Relaxed structures: GeSi5C5Sn

One point defect at a time was put into GeSi5C5Sn: Si vacancy (site 2 of 5); Si vacancy (site 4 of 5); Si vacancy (site 5 of 5). The perfect cell has 36 atoms. Its lattice was held, and the atoms relaxed.

A neutral Si vacancy (site 2 of 5) in GeSi5C5Sn (Cm), 36-atom cell, relaxed in PBEsol (VASP):
35
Lattice="-6.1467 -4.8418 0.0043 6.1467 -4.8418 -0.0043 -2.137 0 7.6621" pbc="T T T"
Si 0.749 -1.614 0.32
Si -2.843 -4.805 0.445
Si 3.304 -3.265 0.441
Si 0.597 -8.19 0.483
Si 0.597 -4.722 0.483
Ge 0.324 -6.456 1.99
Ge -5.948 -5.033 2.056
Ge 0.199 -3.037 2.052
C -2.666 -8.077 2.519
C -2.666 -4.834 2.519
C -2.671 -1.614 2.966
Si -1.726 -6.456 3.076
Si 4.346 -4.867 3.109
Si -1.8 -3.203 3.114
Si -4.273 -4.849 3.564
Si 1.873 -3.221 3.559
Si 1.847 -6.456 3.677
C -4.543 -6.456 4.561
C 1.515 -4.81 4.554
C -4.632 -3.26 4.559
C -1.11 -6.456 4.942
C -7.258 -4.822 4.914
C -1.111 -3.247 4.909
Si -0.118 -1.614 5.425
Si -0.15 -8.107 5.458
Si -0.15 -4.804 5.458
Sn -3.002 -6.456 6.045
Sn 3.108 -4.863 5.989
Sn -3.039 -3.206 5.993
C 0.04 -4.546 7.292
C -6.106 -3.524 7.297
C -3.022 -1.614 7.296
C -3.223 -8.097 7.362
C -5.79 -6.456 7.416
C -3.223 -4.814 7.362

A neutral Si vacancy (site 4 of 5) in GeSi5C5Sn (Cm), 36-atom cell, relaxed in PBEsol (VASP):
35
Lattice="-6.1467 -4.8418 0.0043 6.1467 -4.8418 -0.0043 -2.137 0 7.6621" pbc="T T T"
Si 3.332 -6.449 0.448
Si -2.781 -4.842 0.409
Si 3.332 -3.234 0.448
Si 0.639 -8.466 0.567
Si 0.621 -4.842 0.557
Si 0.639 -1.218 0.567
Ge 0.313 -6.644 1.943
Ge 0.313 -3.039 1.943
C -2.592 -8.06 2.468
C -2.708 -4.842 2.461
C -2.592 -1.623 2.468
Si -1.707 -6.455 3.033
Ge 4.845 -4.842 2.956
Si -1.707 -3.228 3.033
Si 1.931 -6.443 3.482
Si -4.379 -4.842 3.476
Si 1.931 -3.241 3.482
C -4.539 -6.455 4.49
C 1.583 -4.842 4.458
C -4.539 -3.229 4.49
C -1.07 -6.458 4.917
C -1.07 -3.226 4.917
C -7.157 -4.842 5.025
Si -0.082 -4.842 5.423
Si -0.058 -8.063 5.472
Si -0.058 -1.621 5.472
Sn 3.139 -4.842 5.912
Sn -2.966 -6.476 6.011
Sn -2.966 -3.207 6.011
C -3.179 -8.122 7.343
C -3.168 -4.842 7.313
C -3.179 -1.562 7.343
C -5.878 -6.456 7.422
C 0.239 -4.842 7.4
C -5.878 -3.227 7.422

A neutral Si vacancy (site 5 of 5) in GeSi5C5Sn (Cm), 36-atom cell, relaxed in PBEsol (VASP):
35
Lattice="-6.1467 -4.8418 0.0043 6.1467 -4.8418 -0.0043 -2.137 0 7.6621" pbc="T T T"
Si 3.284 -6.456 0.39
Si -2.902 -4.857 0.434
Si 3.245 -3.212 0.43
Si 0.54 -7.674 0.547
Si 0.54 -5.237 0.547
Si 0.522 -1.614 0.536
Ge -5.915 -4.653 1.928
Ge 0.231 -3.416 1.923
C 3.386 -6.456 2.399
C -2.639 -8.027 2.489
C -2.639 -4.885 2.489
Si 4.357 -4.848 3.02
Si -1.789 -3.222 3.024
Si -1.552 -6.456 3.054
Ge 1.485 -6.456 3.336
Si -4.314 -4.864 3.486
Si 1.833 -3.205 3.482
C -4.668 -6.456 4.45
C 1.5 -4.784 4.505
C -4.647 -3.286 4.509
C -7.324 -4.849 4.912
C -1.177 -3.22 4.908
C -1.127 -6.456 4.952
Si -0.186 -1.614 5.411
Si -0.159 -8.101 5.455
Si -0.159 -4.81 5.455
Sn -3.122 -6.456 5.914
Sn 3.069 -4.826 5.981
Sn -3.078 -3.243 5.985
C -3.272 -8.022 7.328
C -3.272 -4.889 7.328
C -3.258 -1.614 7.289
C -6.001 -6.456 7.392
C 0.169 -4.843 7.408
C -5.978 -3.226 7.412
